Relaxed structures from a DFT study of Mg on Si's site in Si3N4 (P31c)

They can include metastable forms and reference structures, such as a clean host or a free molecule. Learned potentials proposed many of the starting structures, and made any amorphous part.

A periodic cell (MgN48Si35, charge -2), relaxed in r2SCAN:
84
Lattice="3.8763 -6.7139 5.6197 -7.7525 0 5.6197 -3.8763 -6.7139 -5.6197" pbc="T T T"
N -3.861 -6.737 -3.979
N -2.694 -8.875 -2.593
N -6.348 -6.711 -2.573
N -2.586 -4.614 -2.591
N -1.673 -11.28 -1.479
N -5.055 -9.329 -1.293
N -8.793 -6.397 -1.259
N -1.023 -6.373 -1.259
N -1.152 -2.641 -1.273
N -3.896 -6.676 -1.198
Si -5.52 -6.116 -1.159
Si -2.558 -5.584 -1.162
N -5.648 -4.389 -1.195
Si -3.573 -8.401 -1.147
Mg -1.339 -10.051 -0.033
Si -6.176 -9.596 0
Si -7.975 -7.258 0.009
Si -0.198 -7.264 -0.001
Si -5.245 -3.26 0.026
Si -2.31 -2.887 0.003
N -6.333 -6.736 0.232
N -2.682 -4.571 0.227
N -2.78 -8.744 0.252
N -8.775 -7.039 1.55
N -1.052 -7.013 1.521
N -1.694 -2.312 1.533
N -5.602 -9.025 1.553
Si -2.586 -7.835 1.62
N -5.025 -4.061 1.555
Si -1.625 -0.565 1.648
Si 0.291 -11.729 1.675
N -1.147 -10.921 1.723
Si -10.314 -7.858 1.656
Si -5.512 -7.288 1.661
N -3.902 -6.68 1.692
Si -3.57 -5.003 1.657
N -3.878 -11.184 2.51
N -7.735 -4.479 2.49
N -0.021 -4.503 2.454
Si -4.102 -12.862 2.827
Si -2.292 -10.531 2.84
Si -5.225 -10.157 2.821
Si -7.98 -6.164 2.83
Si -0.229 -6.196 2.797
Si 1.562 -3.858 2.787
Si -6.176 -3.817 2.812
Si -9.092 -3.446 2.796
Si -1.343 -3.447 2.805
N -6.504 -11.322 3.028
N -2.66 -8.831 3.042
N 1.357 -6.854 3.031
N -6.332 -6.681 3.047
N -2.638 -4.59 3.039
N -6.543 -2.133 3.033
N -5.551 -4.386 4.331
N -4.989 -9.367 4.352
N -1.03 -6.397 4.351
Si 2.224 -6.193 4.394
Si -6.472 -12.3 4.468
Si -3.554 -8.414 4.455
N -3.878 -6.708 4.478
Si -5.507 -6.121 4.472
Si -2.561 -5.586 4.459
Si -7.437 -1.714 4.461
N -7.614 -8.829 5.196
N -0.011 -8.95 5.317
N -3.871 -2.225 5.29
Si -6.197 -9.589 5.599
Si -0.222 -7.258 5.627
Si -5.214 -3.261 5.603
N -6.569 -11.288 5.848
N 1.425 -6.758 5.833
N -2.671 -4.571 5.844
N -6.497 -2.12 5.834
N -2.629 -8.798 5.857
N -6.324 -6.625 5.886
N -5.515 -9.042 7.129
N -5.032 -4.065 7.116
N -1.03 -7.009 7.165
Si -2.568 -7.815 7.278
Si -5.522 -7.309 7.254
N -3.89 -6.701 7.289
Si -3.583 -4.995 7.275
N -3.88 -6.75 10.075

A periodic cell (MgN48Si35), relaxed in r2SCAN:
84
Lattice="3.8763 -6.7139 5.6197 -7.7525 0 5.6197 -3.8763 -6.7139 -5.6197" pbc="T T T"
N -3.859 -6.681 -4.007
N -2.669 -8.84 -2.635
N -6.34 -6.69 -2.581
N -2.63 -4.563 -2.604
N -1.722 -11.211 -1.401
N -1.159 -6.457 -1.317
N -8.772 -6.343 -1.279
N -4.926 -9.381 -1.232
Si -3.509 -8.343 -1.216
N -3.924 -6.67 -1.195
Si -5.542 -6.119 -1.152
Si -2.625 -5.539 -1.2
N -5.635 -4.388 -1.158
N -1.141 -2.618 -1.247
Si -6.164 -9.594 -0.01
Si -0.897 -7.583 -0.043
Si -7.985 -7.254 -0.013
Si -2.292 -2.88 0.02
N -2.422 -8.569 0.137
Si -5.219 -3.253 0.068
N -6.343 -6.748 0.219
N -2.692 -4.561 0.219
Mg -2.585 -10.781 0.325
N -5.511 -9.022 1.514
N -8.778 -7.015 1.518
N -1.676 -2.28 1.545
Si 0.27 -11.653 1.629
Si -10.314 -7.815 1.614
Si -5.526 -7.284 1.637
N -1.114 -6.968 1.56
N -5.026 -4.071 1.586
Si -1.612 -0.533 1.64
N -1.162 -10.834 1.705
Si -2.606 -7.791 1.72
N -3.917 -6.681 1.677
Si -3.56 -4.99 1.662
N -3.809 -11.159 2.37
N 0.012 -4.481 2.421
N -7.737 -4.518 2.572
Si -4.089 -12.853 2.799
Si -5.185 -10.153 2.792
Si -7.996 -6.204 2.839
Si -0.204 -6.166 2.768
Si 1.59 -3.832 2.792
Si -1.303 -3.437 2.796
Si -2.223 -10.508 2.917
Si -6.177 -3.847 2.853
Si -9.068 -3.47 2.855
N -6.471 -11.298 2.998
N 1.389 -6.818 2.991
N -6.352 -6.734 3.023
N -2.613 -4.566 3.033
N -6.524 -2.149 3.042
N -2.656 -8.833 3.057
N -4.921 -9.418 4.343
N -0.996 -6.368 4.338
Si -6.459 -12.256 4.448
N -3.849 -6.707 4.447
Si -5.509 -6.209 4.428
Si 2.257 -6.159 4.359
Si -2.541 -5.574 4.444
N -5.58 -4.46 4.385
Si -3.528 -8.407 4.479
Si -7.42 -1.7 4.457
N 0.011 -8.936 5.336
N -3.86 -2.234 5.277
N -7.119 -8.254 5.377
Si -0.219 -7.248 5.617
Si -5.211 -3.282 5.609
Si -6.044 -9.587 5.652
N -6.272 -7.065 5.748
N -6.604 -11.198 5.8
N 1.415 -6.651 5.836
N -2.643 -4.568 5.835
N -6.475 -2.106 5.821
N -2.602 -8.793 5.864
N -5.019 -4.092 7.124
N -5.403 -9.096 7.182
N -1.027 -6.991 7.154
Si -2.551 -7.822 7.288
Si -5.477 -7.384 7.275
N -3.877 -6.704 7.273
Si -3.555 -5.004 7.253
N -3.858 -6.72 10.053

A periodic cell (MgN48Si35, charge -1, atomic moments summing to 0.7 μB), relaxed in r2SCAN:
84
Lattice="3.8763 -6.7139 5.6197 -7.7525 0 5.6197 -3.8763 -6.7139 -5.6197" pbc="T T T"
N -3.858 -6.713 -3.995
N -2.683 -8.847 -2.611
N -6.331 -6.696 -2.575
N -2.593 -4.595 -2.598
N -1.684 -11.242 -1.421
N -5.004 -9.345 -1.276
N -8.764 -6.367 -1.269
N -1.033 -6.374 -1.281
N -1.147 -2.621 -1.277
Si -3.526 -8.38 -1.159
N -3.881 -6.673 -1.196
Si -5.505 -6.122 -1.151
Si -2.56 -5.567 -1.177
N -5.63 -4.39 -1.153
Si -6.171 -9.586 -0.009
Si -0.271 -7.26 -0.001
Si -7.964 -7.249 0.002
Si -2.294 -2.886 0.002
Si -5.223 -3.246 0.056
N -2.693 -8.76 0.229
N -6.318 -6.743 0.226
N -2.671 -4.564 0.222
Mg -2.483 -10.755 0.303
N -5.569 -9.02 1.538
N -8.769 -7.02 1.533
N -1.045 -7.015 1.533
N -1.679 -2.293 1.526
Si -2.567 -7.85 1.623
Si -10.307 -7.835 1.639
N -5.008 -4.059 1.572
Si -1.612 -0.549 1.646
Si 0.287 -11.699 1.656
N -1.142 -10.877 1.741
Si -5.495 -7.282 1.652
N -3.88 -6.687 1.684
Si -3.553 -5.003 1.656
N -3.818 -11.157 2.426
N 0.01 -4.485 2.45
N -7.729 -4.469 2.497
Si -4.082 -12.852 2.818
Si -5.205 -10.15 2.8
Si -7.971 -6.156 2.813
Si -0.215 -6.173 2.793
Si -6.167 -3.813 2.821
Si 1.596 -3.825 2.808
Si -9.087 -3.441 2.8
Si -1.318 -3.436 2.798
Si -2.228 -10.501 2.922
N -6.471 -11.325 3.011
N 1.373 -6.836 3.013
N -6.325 -6.682 3.032
N -2.615 -4.583 3.03
N -6.53 -2.127 3.031
N -2.644 -8.819 3.063
N -4.986 -9.369 4.343
N -1.016 -6.379 4.349
N -5.559 -4.389 4.348
Si 2.257 -6.18 4.357
Si -2.557 -5.576 4.449
Si -6.453 -12.292 4.459
Si -3.548 -8.402 4.468
N -3.878 -6.701 4.476
Si -5.51 -6.123 4.458
Si -7.424 -1.709 4.455
N -7.58 -8.818 5.111
N 0.009 -8.935 5.324
N -3.864 -2.22 5.282
Si -6.166 -9.635 5.61
Si -0.218 -7.248 5.622
Si -5.208 -3.258 5.612
N -6.548 -11.295 5.846
N -6.344 -6.719 5.837
N 1.416 -6.658 5.842
N -2.653 -4.564 5.837
N -6.486 -2.108 5.828
N -2.615 -8.789 5.863
N -5.523 -9.046 7.127
N -5.016 -4.065 7.128
Si -5.516 -7.319 7.241
N -1.023 -6.986 7.158
Si -2.558 -7.805 7.281
N -3.888 -6.697 7.273
Si -3.565 -4.993 7.262
N -3.862 -6.74 10.058

A periodic cell (MgN48Si35, charge -2), relaxed in r2SCAN:
84
Lattice="3.8763 -6.7139 5.6197 -7.7525 0 5.6197 -3.8763 -6.7139 -5.6197" pbc="T T T"
N -3.879 -6.72 -3.984
N -2.658 -8.845 -2.622
N -6.329 -6.709 -2.592
N -2.626 -4.62 -2.591
N -1.595 -11.13 -1.306
N -5.089 -9.29 -1.313
N -8.795 -6.422 -1.29
N -1.028 -6.402 -1.272
N -1.169 -2.62 -1.278
Si -3.551 -8.459 -1.171
N -3.868 -6.747 -1.175
Si -5.494 -6.172 -1.151
N -5.534 -4.453 -1.243
Si -2.567 -5.611 -1.146
Si -1.378 -9.988 0.004
Si -6.183 -9.597 -0.011
Si -8.001 -7.279 -0.011
Si -0.193 -7.244 0.024
Si -5.251 -3.248 -0.019
Si -2.329 -2.889 -0.011
N -2.703 -9.005 0.124
N -6.381 -6.756 0.198
N -2.695 -4.562 0.209
N -1.158 -10.829 1.544
N -5.587 -9.023 1.531
N -8.801 -7.01 1.52
N -0.871 -6.9 1.498
N -5.029 -3.972 1.547
N -1.695 -2.313 1.513
Si 0.307 -11.729 1.643
Si -10.32 -7.842 1.632
Si -5.543 -7.266 1.635
N -4.058 -6.565 1.645
Si -3.616 -4.985 1.641
Si -1.633 -0.58 1.637
Mg -2.576 -7.813 1.673
N -3.871 -11.204 2.512
N -7.756 -4.472 2.498
N 0.025 -4.436 2.55
Si -4.09 -12.88 2.81
Si -5.207 -10.14 2.81
Si -7.996 -6.165 2.819
Si -0.179 -6.143 2.785
Si -6.185 -3.804 2.801
Si 1.601 -3.813 2.824
Si -9.114 -3.447 2.811
Si -1.358 -3.435 2.806
Si -2.291 -10.539 2.853
N -6.494 -11.314 3.018
N -6.386 -6.727 3.038
N 1.467 -6.674 3.027
N -2.637 -4.581 3.014
N -6.552 -2.125 3.052
N -2.608 -8.953 3.218
N -0.997 -6.37 4.338
N -5.568 -4.413 4.324
Si -6.436 -12.297 4.447
N -5.06 -9.332 4.354
N -3.853 -6.726 4.447
Si -5.485 -6.16 4.409
Si 2.274 -6.127 4.445
Si -2.549 -5.596 4.418
Si -3.554 -8.446 4.473
Si -7.448 -1.706 4.46
N -7.763 -8.949 5.321
N -0.012 -8.931 5.279
N -3.898 -2.251 5.303
Si -6.202 -9.594 5.623
Si -0.217 -7.246 5.602
Si -5.235 -3.294 5.61
N -6.535 -11.296 5.842
N -6.263 -6.766 5.796
N 1.432 -6.728 5.828
N -2.665 -4.58 5.817
N -6.514 -2.131 5.833
N -2.667 -8.836 5.894
N -5.027 -4.099 7.143
N -5.571 -9.031 7.162
N -1.015 -7.027 7.151
Si -3.548 -5.01 7.25
Si -2.551 -7.837 7.28
Si -5.496 -7.29 7.251
N -3.859 -6.709 7.276
N -3.86 -6.723 10.09

A periodic cell (MgN48Si35, atomic moments summing to 1.4 μB), relaxed in r2SCAN:
84
Lattice="3.8763 -6.7139 5.6197 -7.7525 0 5.6197 -3.8763 -6.7139 -5.6197" pbc="T T T"
N -3.879 -6.724 -3.941
N -2.656 -8.847 -2.614
N -6.326 -6.709 -2.584
N -2.629 -4.62 -2.582
N -1.612 -11.136 -1.312
N -5.08 -9.307 -1.311
N -8.79 -6.415 -1.286
N -1.027 -6.4 -1.269
N -1.168 -2.619 -1.277
Si -3.558 -8.472 -1.177
N -5.532 -4.451 -1.247
N -3.87 -6.748 -1.072
Si -5.513 -6.162 -1.146
Si -2.558 -5.597 -1.142
Si -1.37 -10.019 0.002
Si -6.192 -9.604 -0.013
Si -8.007 -7.277 -0.011
Si -0.167 -7.235 -0.009
Si -5.254 -3.242 -0.029
Si -2.325 -2.877 -0.015
N -2.695 -9.011 0.125
N -6.376 -6.752 0.209
N -2.689 -4.562 0.219
N -1.155 -10.835 1.543
N -5.576 -9.033 1.527
N -8.801 -7.01 1.523
N -0.857 -6.881 1.489
N -5.048 -3.977 1.538
N -1.698 -2.312 1.516
Si -10.317 -7.841 1.632
Si -5.598 -7.301 1.643
Si -3.614 -4.915 1.645
Si -1.635 -0.579 1.644
Si 0.312 -11.733 1.651
Mg -2.554 -7.828 1.672
N -4.057 -6.563 1.658
N -3.872 -11.207 2.505
N -7.761 -4.466 2.495
N 0.022 -4.442 2.537
Si -4.092 -12.886 2.812
Si -2.291 -10.563 2.846
Si -5.214 -10.158 2.811
Si -8.006 -6.149 2.808
Si -0.157 -6.141 2.817
Si -6.198 -3.791 2.803
Si 1.613 -3.814 2.81
Si -9.116 -3.442 2.815
Si -1.359 -3.429 2.794
N -6.503 -11.316 3.018
N -6.386 -6.714 3.04
N 1.473 -6.685 3.025
N -2.631 -4.587 3.013
N -6.556 -2.117 3.048
N -2.62 -8.964 3.202
N -5.072 -9.329 4.346
N -3.859 -6.723 4.344
N -0.996 -6.38 4.337
N -5.566 -4.402 4.318
Si -6.433 -12.3 4.448
Si -5.498 -6.134 4.409
Si 2.277 -6.141 4.45
Si -2.533 -5.588 4.421
Si -3.566 -8.461 4.472
Si -7.448 -1.705 4.463
N -7.768 -8.947 5.348
N -0.013 -8.933 5.276
N -3.893 -2.246 5.301
Si -6.191 -9.608 5.637
Si -0.212 -7.25 5.612
Si -5.235 -3.286 5.606
N -6.542 -11.299 5.844
N -6.254 -6.761 5.793
N 1.434 -6.729 5.832
N -2.667 -4.584 5.815
N -6.515 -2.129 5.838
N -2.665 -8.824 5.882
N -5.026 -4.099 7.136
N -5.572 -9.03 7.163
Si -5.486 -7.295 7.247
N -1.013 -7.029 7.151
N -3.857 -6.709 7.236
Si -3.55 -5.01 7.248
Si -2.547 -7.832 7.279
N -3.858 -6.721 10.093

A periodic cell (MgN48Si35, charge -1, atomic moments summing to 0.7 μB), relaxed in r2SCAN:
84
Lattice="3.8763 -6.7139 5.6197 -7.7525 0 5.6197 -3.8763 -6.7139 -5.6197" pbc="T T T"
N -3.878 -6.722 -3.944
N -2.658 -8.84 -2.609
N -6.328 -6.711 -2.587
N -2.626 -4.622 -2.583
N -1.595 -11.132 -1.304
N -5.092 -9.292 -1.314
N -8.792 -6.419 -1.288
N -1.021 -6.404 -1.275
N -1.167 -2.621 -1.278
Si -3.553 -8.48 -1.159
Si -5.511 -6.162 -1.15
N -5.536 -4.451 -1.247
N -3.869 -6.747 -1.085
Si -2.549 -5.603 -1.142
Si -1.374 -9.995 0.004
Si -6.19 -9.605 -0.017
Si -8.006 -7.28 -0.012
Si -0.188 -7.248 0.019
Si -5.254 -3.241 -0.03
Si -2.327 -2.879 -0.014
N -2.705 -9.012 0.138
N -6.376 -6.755 0.204
N -2.693 -4.56 0.211
N -1.156 -10.832 1.545
N -5.586 -9.036 1.53
N -8.798 -7.012 1.52
N -0.866 -6.881 1.489
N -5.043 -3.981 1.539
N -1.697 -2.311 1.514
Si 0.308 -11.727 1.649
Si -10.317 -7.844 1.64
Si -5.585 -7.301 1.637
N -4.05 -6.571 1.645
Si -3.606 -4.929 1.641
Si -1.635 -0.58 1.641
Mg -2.53 -7.831 1.678
N -3.872 -11.21 2.507
N -7.759 -4.469 2.492
N 0.029 -4.431 2.55
Si -4.093 -12.885 2.81
Si -2.294 -10.549 2.844
Si -5.208 -10.156 2.813
Si -8.002 -6.156 2.81
Si -0.168 -6.136 2.782
Si -6.195 -3.795 2.803
Si 1.606 -3.811 2.829
Si -9.116 -3.443 2.811
Si -1.348 -3.43 2.799
N -6.497 -11.321 3.016
N -6.376 -6.711 3.032
N 1.473 -6.674 3.026
N -2.634 -4.582 3.014
N -6.553 -2.119 3.049
N -2.615 -8.96 3.213
N -0.993 -6.373 4.331
N -5.57 -4.405 4.322
N -5.067 -9.335 4.351
N -3.859 -6.724 4.363
Si -5.499 -6.141 4.414
Si 2.276 -6.128 4.447
Si -2.531 -5.592 4.418
Si -6.435 -12.299 4.45
Si -3.563 -8.465 4.467
Si -7.448 -1.706 4.462
N -7.764 -8.95 5.32
N -0.012 -8.93 5.276
N -3.897 -2.25 5.302
Si -6.206 -9.6 5.624
Si -0.213 -7.245 5.602
Si -5.239 -3.288 5.614
N -6.537 -11.3 5.846
N -6.258 -6.771 5.792
N 1.435 -6.729 5.83
N -2.672 -4.586 5.813
N -6.516 -2.127 5.838
N -2.669 -8.828 5.888
N -1.014 -7.03 7.148
N -5.027 -4.094 7.145
N -5.575 -9.033 7.16
N -3.862 -6.71 7.244
Si -2.549 -7.833 7.278
Si -5.498 -7.296 7.25
Si -3.553 -5.008 7.25
N -3.859 -6.723 10.095

A periodic cell (MgN96Si71, charge -2), relaxed in r2SCAN:
168
Lattice="0 13.4278 0 11.6288 6.7139 0 -3.8763 6.7139 -11.2395" pbc="T T T"
Si -2.314 10.545 -11.231
Si 3.665 12.887 -11.237
Si -1.347 16.86 -11.233
Si 1.577 17.27 -11.236
Si 7.56 19.597 -11.214
N -2.386 13.369 -11.063
N 5.068 17.869 -11.127
N -2.653 8.845 -11.014
N 1.244 11.334 -11.018
N 5.308 13.411 -11.023
N 1.213 15.574 -11.026
N -2.632 18.016 -11.015
N 1.378 20.124 -11.03
N 5.063 22.294 -11.022
N 2.723 9.458 -9.686
N -1.682 11.117 -9.696
N 2.862 13.114 -9.699
N -1.146 16.05 -9.698
N 6.593 16.029 -9.702
N 2.174 17.843 -9.699
N -1.044 19.847 -9.711
N 6.889 19.941 -9.738
N 6.067 24.543 -9.712
Si 1.325 12.312 -9.589
Si 6.125 12.848 -9.596
Si -1.619 12.857 -9.602
N 0.018 13.436 -9.59
N 7.754 13.425 -9.59
Si 0.333 15.136 -9.593
Si 8.059 15.134 -9.595
Si -2.562 19.02 -9.595
Mg 5.178 19.041 -9.565
Si 2.216 19.6 -9.59
N 3.703 20.296 -9.574
Si 4.145 21.874 -9.585
N -0.005 8.958 -8.728
N 3.886 15.651 -8.725
N 7.778 22.417 -8.699
Si 7.573 20.708 -8.453
Si -0.242 7.267 -8.419
Si 1.567 9.624 -8.426
Si -1.356 9.993 -8.421
Si 3.666 13.978 -8.422
Si -2.284 16.329 -8.415
Si 5.464 16.326 -8.391
Si 2.556 16.721 -8.424
Si 6.404 23.414 -8.427
N -2.63 8.827 -8.205
N 1.191 11.306 -8.198
N 5.301 13.424 -8.202
N -2.402 13.485 -8.206
N 1.265 15.546 -8.209
N -2.641 18.018 -8.204
N 1.362 20.129 -8.181
N 5.119 22.28 -8.207
N 5.141 17.908 -8.018
N -1.044 7.026 -6.885
N 2.184 9.018 -6.903
N -1.167 10.812 -6.883
N 6.593 10.823 -6.899
N 2.854 13.725 -6.89
N 6.096 15.689 -6.868
N -1.661 15.752 -6.885
N 2.697 17.525 -6.876
N 6.754 20.473 -6.898
Si 2.255 7.272 -6.807
Si 0.306 11.732 -6.775
Si 8.075 11.722 -6.791
N 0.016 13.435 -6.762
N 7.758 13.414 -6.78
Si -1.611 14.019 -6.778
Si 6.128 13.979 -6.777
Si 1.331 14.557 -6.786
Si 9.057 14.553 -6.779
Si 4.207 18.403 -6.752
N 3.885 20.124 -6.76
Si 5.2 21.25 -6.811
N 3.872 11.18 -5.932
N -0.001 17.909 -5.916
N 7.741 17.903 -5.914
Si -0.217 6.171 -5.62
Si 2.524 10.14 -5.625
Si 5.449 10.53 -5.629
Si 3.657 12.866 -5.616
Si -1.345 16.875 -5.611
Si 6.381 16.86 -5.62
Si 1.568 17.252 -5.612
Si 9.31 17.25 -5.611
Si 7.529 19.598 -5.627
N 1.426 6.696 -5.404
N 5.087 8.842 -5.413
N 1.246 11.306 -5.396
N 9.003 11.313 -5.41
N 5.298 13.385 -5.393
N 1.211 15.562 -5.394
N 8.957 15.562 -5.392
N 9.184 20.114 -5.401
N 5.097 17.996 -5.325
N -1.158 2.612 -4.091
N -1.027 6.412 -4.089
N 2.721 9.326 -4.09
N 6.062 11.106 -4.097
N 2.853 13.118 -4.083
N 6.597 16.047 -4.071
N 2.18 17.827 -4.075
N 9.942 17.819 -4.082
N 6.73 19.837 -4.081
Si 2.251 6.135 -3.985
N 3.882 6.708 -3.964
Si 4.198 8.406 -3.989
Si 1.322 12.3 -3.972
Si 9.068 12.305 -3.988
Si 6.124 12.84 -3.968
N 0.003 13.421 -3.964
N 7.751 13.426 -3.981
Si 0.314 15.126 -3.973
Si 8.064 15.127 -3.964
Si 5.2 19.013 -3.951
Si 9.999 19.553 -3.975
N 0.004 8.949 -3.127
N 7.759 8.946 -3.113
N 3.88 15.669 -3.111
Si -0.221 7.259 -2.803
Si 7.539 7.262 -2.806
Si 1.577 9.594 -2.811
Si 9.335 9.601 -2.804
Si 6.402 9.988 -2.813
Si 3.661 13.979 -2.804
Si 5.457 16.317 -2.794
Si 2.527 16.703 -2.799
Si 10.276 16.687 -2.805
N 1.432 6.746 -2.606
N 5.128 8.822 -2.604
N 1.216 11.283 -2.59
N 8.938 11.28 -2.637
N 5.304 13.456 -2.588
N 1.251 15.538 -2.592
N 9.004 15.526 -2.582
N 5.101 18.006 -2.561
N 9.175 20.143 -2.59
N 2.723 4.092 -1.268
N 6.736 7.031 -1.271
N 2.195 9.026 -1.279
N 10.007 8.996 -1.314
N 6.547 10.834 -1.31
N 2.835 13.725 -1.286
N 10.617 13.73 -1.278
N 6.066 15.742 -1.258
N 10.475 17.516 -1.278
Si 4.19 5.019 -1.158
N 3.9 6.722 -1.181
Si 2.27 7.289 -1.185
Si 10.013 7.285 -1.175
Si 5.206 7.847 -1.17
Si 0.32 11.714 -1.164
Si 8.074 11.69 -1.172
N 0.01 13.411 -1.16
N 7.758 13.409 -1.172
Si 1.313 14.551 -1.162
Si 6.132 13.998 -1.145
Si 9.076 14.529 -1.14
N 0.004 4.468 -0.315
N 3.865 11.188 -0.306
N 7.759 17.923 -0.338
Si 10.253 10.151 -0.009
Si 3.636 12.875 -0.004
Si 6.404 16.896 0.001
Si 9.321 17.249 -0.004

A periodic cell (MgN96Si71, charge -1, atomic moments summing to 0.7 μB), relaxed in r2SCAN:
168
Lattice="0 13.4278 0 11.6288 6.7139 0 -3.8763 6.7139 -11.2395" pbc="T T T"
Si -2.314 10.542 -11.234
Si -1.351 16.859 -11.236
Si 7.568 19.597 -11.222
N -2.383 13.367 -11.071
N 5.065 17.854 -11.118
N -2.654 8.843 -11.014
N 1.239 11.335 -11.024
N 5.308 13.407 -11.025
N 1.209 15.567 -11.033
N -2.632 18.016 -11.016
N 1.377 20.126 -11.024
N 5.064 22.298 -11.021
N 6.889 19.961 -9.752
N 2.713 9.448 -9.695
N -1.686 11.116 -9.699
N 2.861 13.11 -9.703
N 6.594 16.022 -9.704
N -1.146 16.051 -9.701
N 2.172 17.832 -9.706
N -1.044 19.845 -9.711
N 6.066 24.544 -9.714
Si 1.322 12.314 -9.595
Si -1.619 12.855 -9.607
Si 6.124 12.852 -9.596
N 0.016 13.435 -9.601
N 7.754 13.423 -9.585
Si 0.328 15.133 -9.598
Si 8.06 15.13 -9.595
Si -2.564 19.017 -9.594
Mg 5.225 19.014 -9.566
Si 2.168 19.563 -9.591
N 3.713 20.285 -9.576
Si 4.156 21.931 -9.587
N -0.009 8.961 -8.737
N 3.884 15.642 -8.731
N 7.781 22.42 -8.702
Si 7.581 20.713 -8.461
Si -0.256 7.277 -8.425
Si 1.555 9.631 -8.43
Si -1.363 9.995 -8.423
Si 3.664 13.968 -8.422
Si -2.28 16.332 -8.415
Si 5.462 16.307 -8.396
Si 2.554 16.703 -8.425
Si 6.417 23.424 -8.432
N -2.63 8.823 -8.205
N 1.19 11.309 -8.203
N 5.301 13.421 -8.2
N -2.401 13.485 -8.212
N 1.261 15.541 -8.214
N -2.642 18.02 -8.201
N 1.365 20.142 -8.192
N 5.121 22.283 -8.213
N 5.132 17.894 -8.03
N -1.041 7.027 -6.887
N 2.181 9.024 -6.91
N -1.168 10.809 -6.885
N 6.592 10.821 -6.9
N 2.852 13.724 -6.891
N 6.093 15.686 -6.87
N -1.664 15.751 -6.886
N 2.688 17.522 -6.883
N 3.878 20.126 -6.855
N 6.754 20.47 -6.908
Si 2.236 7.288 -6.808
Si 0.303 11.733 -6.777
Si 8.075 11.72 -6.787
N 0.013 13.434 -6.768
N 7.759 13.412 -6.764
Si -1.611 14.018 -6.781
Si 6.127 13.976 -6.774
Si 1.328 14.553 -6.788
Si 9.056 14.552 -6.777
Si 4.199 18.381 -6.764
Si 5.215 21.256 -6.817
N 3.87 11.181 -5.938
N -0.004 17.907 -5.922
N 7.74 17.901 -5.921
Si -0.222 6.166 -5.623
Si 2.52 10.147 -5.627
Si 5.445 10.532 -5.634
Si 3.655 12.867 -5.616
Si -1.348 16.872 -5.611
Si 6.383 16.859 -5.627
Si 1.561 17.246 -5.615
Si 9.31 17.249 -5.613
Si 7.533 19.596 -5.632
N 1.427 6.692 -5.413
N 5.079 8.84 -5.424
N 1.243 11.307 -5.399
N 9 11.312 -5.404
N 5.298 13.384 -5.389
N 1.208 15.559 -5.397
N 8.956 15.56 -5.388
N 9.183 20.113 -5.405
N 5.096 18.002 -5.341
N -1.158 2.614 -4.091
N -1.028 6.41 -4.092
N 2.717 9.326 -4.096
N 6.059 11.103 -4.1
N 2.851 13.114 -4.084
N 6.594 16.049 -4.075
N 2.178 17.823 -4.082
N 9.937 17.817 -4.083
N 6.729 19.838 -4.089
Si 2.246 6.129 -3.992
N 3.879 6.707 -4.011
Si 4.193 8.409 -3.997
Si 1.318 12.3 -3.974
Si 9.07 12.302 -3.981
Si 6.118 12.834 -3.965
N 0 13.42 -3.967
Si 0.312 15.124 -3.975
Si 8.06 15.131 -3.961
Si 5.204 19.014 -3.961
Si 9.998 19.552 -3.978
N 7.748 13.425 -3.939
N 0.001 8.95 -3.13
N 7.759 8.946 -3.115
N 3.877 15.665 -3.116
Si -0.219 7.261 -2.811
Si 7.54 7.26 -2.811
Si 1.574 9.596 -2.815
Si 9.336 9.598 -2.804
Si 6.401 9.982 -2.821
Si 3.655 13.978 -2.808
Si 5.45 16.319 -2.803
Si 2.523 16.7 -2.803
Si 10.275 16.688 -2.807
N 1.434 6.747 -2.615
N 5.126 8.817 -2.613
N 1.215 11.283 -2.592
N 8.936 11.282 -2.627
N 5.303 13.452 -2.582
N 1.249 15.536 -2.594
N 8.999 15.525 -2.575
N 5.095 18.007 -2.572
N 9.174 20.141 -2.592
N 2.72 4.09 -1.273
N 6.735 7.029 -1.276
N 2.194 9.026 -1.284
N 10.007 8.992 -1.316
N 6.542 10.832 -1.315
N 2.836 13.728 -1.287
N 10.618 13.729 -1.284
N 6.062 15.744 -1.264
N 10.475 17.514 -1.28
Si 4.184 5.017 -1.167
N 3.899 6.72 -1.203
Si 2.271 7.29 -1.193
Si 10.013 7.281 -1.178
Si 5.206 7.842 -1.179
Si 0.321 11.714 -1.166
Si 8.07 11.667 -1.162
N 0.01 13.409 -1.16
Si 1.309 14.552 -1.164
N 7.753 13.41 -1.079
Si 6.114 14.009 -1.145
Si 9.091 14.535 -1.136
N 0.001 4.467 -0.314
N 3.864 11.188 -0.31
N 7.756 17.922 -0.34
Si 7.54 6.175 0
Si 10.257 10.139 -0.011
Si 5.444 10.543 -0.01
Si 3.624 12.872 -0.007
Si 6.397 16.904 -0.011
Si 9.323 17.263 -0.009
